Relaxed structures: Cu4Ag2Al9

A uniaxial stress strained Cu4Ag2Al9 along [010]. Positive strain is tensile. Indices refer to the conventional cell of the ordered crystal (C2/m). The atoms and the rest of the lattice relaxed, so that the only stress is the imposed one.

Cu4Ag2Al9 (C2/m), relaxed in N12 (VASP):
{"group": "C2/m", "cell": {"a": 4.728, "b": 13.523, "c": 6.882, "beta": 92.21}, "sites": [["Ag", "4g", 0, 0.3009, 0], ["Al", "2b", 0, 0.5, 0], ["Al", "4g", 0, 0.103, 0], ["Al", "4i", 0.1691, 0, 0.333], ["Al", "8j", 0.17, 0.3927, 0.338], ["Cu", "8j", 0.1625, 0.1981, 0.3448]]}

Cu4Ag2Al9 (C2/m), -0.75% uniaxial strain along [010], relaxed in r2SCAN (VASP):
{"group": "C2/m", "cell": {"a": 4.73, "b": 13.278, "c": 7.014, "beta": 93.84}, "sites": [["Ag", "4g", 0, 0.3023, 0], ["Al", "2b", 0, 0.5, 0], ["Al", "4g", 0, 0.1027, 0], ["Al", "4i", 0.1686, 0, 0.333], ["Al", "8j", 0.1705, 0.3912, 0.3405], ["Cu", "8j", 0.1631, 0.1971, 0.3436]]}

Cu4Ag2Al9 (C2/m), -0.75% uniaxial strain along [010], relaxed in PBEsol (GPAW):
{"group": "C2/m", "cell": {"a": 4.743, "b": 13.296, "c": 7.006, "beta": 93.77}, "sites": [["Ag", "4g", 0, 0.302, 0], ["Al", "2b", 0, 0.5, 0], ["Al", "4g", 0, 0.1038, 0], ["Al", "4i", 0.168, 0, 0.3331], ["Al", "8j", 0.1699, 0.39, 0.3401], ["Cu", "8j", 0.1629, 0.1971, 0.3424]]}

Cu4Ag2Al9 (C2/m), -0.75% uniaxial strain along [010], relaxed in N12 (VASP):
{"group": "C2/m", "cell": {"a": 4.738, "b": 13.421, "c": 6.898, "beta": 92.22}, "sites": [["Ag", "4g", 0, 0.3009, 0], ["Al", "2b", 0, 0.5, 0], ["Al", "4g", 0, 0.1029, 0], ["Al", "4i", 0.1686, 0, 0.333], ["Al", "8j", 0.1697, 0.3928, 0.3381], ["Cu", "8j", 0.1621, 0.1981, 0.345]]}

Cu4Ag2Al9 (C2/m), +0.75% uniaxial strain along [010], relaxed in r2SCAN (VASP):
{"group": "C2/m", "cell": {"a": 4.725, "b": 13.478, "c": 6.943, "beta": 93.55}, "sites": [["Ag", "4g", 0, 0.3022, 0], ["Al", "2b", 0, 0.5, 0], ["Al", "4g", 0, 0.1031, 0], ["Al", "4i", 0.1692, 0, 0.3333], ["Al", "8j", 0.1709, 0.3906, 0.3403], ["Cu", "8j", 0.1629, 0.1971, 0.3431]]}

Cu4Ag2Al9 (C2/m), +0.75% uniaxial strain along [010], relaxed in PBEsol (GPAW):
{"group": "C2/m", "cell": {"a": 4.734, "b": 13.497, "c": 6.943, "beta": 93.42}, "sites": [["Ag", "4h", 0, 0.198, 0.5], ["Al", "2c", 0, 0, 0.5], ["Al", "4h", 0, 0.3958, 0.5], ["Al", "4i", 0.1686, 0.5, 0.8334], ["Al", "8j", 0.1704, 0.1105, 0.84], ["Cu", "8j", 0.1629, 0.3026, 0.8422]]}

Cu4Ag2Al9 (C2/m), +0.75% uniaxial strain along [010], relaxed in N12 (VASP):
{"group": "C2/m", "cell": {"a": 4.718, "b": 13.624, "c": 6.864, "beta": 92.17}, "sites": [["Ag", "4g", 0, 0.301, 0], ["Al", "2b", 0, 0.5, 0], ["Al", "4g", 0, 0.1031, 0], ["Al", "4i", 0.1695, 0, 0.3331], ["Al", "8j", 0.1704, 0.3926, 0.338], ["Cu", "8j", 0.1631, 0.198, 0.3446]]}

Cu4Ag2Al9 (C2/m), +1.5% uniaxial strain along [010], relaxed in r2SCAN (VASP):
{"group": "C2/m", "cell": {"a": 4.719, "b": 13.579, "c": 6.917, "beta": 93.48}, "sites": [["Ag", "4g", 0, 0.3022, 0], ["Al", "2b", 0, 0.5, 0], ["Al", "4g", 0, 0.1031, 0], ["Al", "4i", 0.1694, 0, 0.3334], ["Al", "8j", 0.1711, 0.3905, 0.3403], ["Cu", "8j", 0.1628, 0.1972, 0.3429]]}

Cu4Ag2Al9 (C2/m), +1.5% uniaxial strain along [010], relaxed in PBEsol (GPAW):
{"group": "C2/m", "cell": {"a": 4.727, "b": 13.598, "c": 6.91, "beta": 93.16}, "sites": [["Ag", "4g", 0, 0.3019, 0], ["Al", "2b", 0, 0.5, 0], ["Al", "4g", 0, 0.1045, 0], ["Al", "4i", 0.1689, 0, 0.3335], ["Al", "8j", 0.1707, 0.3891, 0.34], ["Cu", "8j", 0.1629, 0.1976, 0.342]]}

Cu4Ag2Al9 (C2/m), +1.5% uniaxial strain along [010], relaxed in N12 (VASP):
{"group": "C2/m", "cell": {"a": 4.71, "b": 13.725, "c": 6.844, "beta": 92.09}, "sites": [["Ag", "4h", 0, 0.1989, 0.5], ["Al", "2c", 0, 0, 0.5], ["Al", "4h", 0, 0.3969, 0.5], ["Al", "4i", 0.1696, 0.5, 0.8332], ["Al", "8j", 0.1706, 0.1076, 0.838], ["Cu", "8j", 0.1633, 0.3021, 0.8442]]}

Cu4Ag2Al9 (C2/m), +1.5% uniaxial strain along [010], other dimensions held, relaxed in r2SCAN (VASP):
{"group": "C2/m", "cell": {"a": 4.729, "b": 13.579, "c": 6.973, "beta": 93.65}, "sites": [["Ag", "4h", 0, 0.1977, 0.5], ["Al", "2c", 0, 0, 0.5], ["Al", "4h", 0, 0.397, 0.5], ["Al", "4i", 0.1692, 0.5, 0.8334], ["Al", "8j", 0.1709, 0.1095, 0.8404], ["Cu", "8j", 0.1629, 0.3029, 0.8433]]}

Cu4Ag2Al9 (C2/m), +1.5% uniaxial strain along [010], other dimensions held, relaxed in PBEsol (GPAW):
{"group": "C2/m", "cell": {"a": 4.74, "b": 13.598, "c": 6.97, "beta": 93.56}, "sites": [["Ag", "4h", 0, 0.198, 0.5], ["Al", "2c", 0, 0, 0.5], ["Al", "4h", 0, 0.3957, 0.5], ["Al", "4i", 0.1686, 0.5, 0.8335], ["Al", "8j", 0.1704, 0.1107, 0.8401], ["Cu", "8j", 0.1629, 0.3025, 0.8422]]}

Cu4Ag2Al9 (C2/m), +1.5% uniaxial strain along [010], other dimensions held, relaxed in N12 (VASP):
{"group": "C2/m", "cell": {"a": 4.727, "b": 13.725, "c": 6.882, "beta": 92.21}, "sites": [["Ag", "4g", 0, 0.301, 0], ["Al", "2b", 0, 0.5, 0], ["Al", "4g", 0, 0.1031, 0], ["Al", "4i", 0.1687, 0, 0.3332], ["Al", "8j", 0.1698, 0.3924, 0.338], ["Cu", "8j", 0.1626, 0.1979, 0.3447]]}
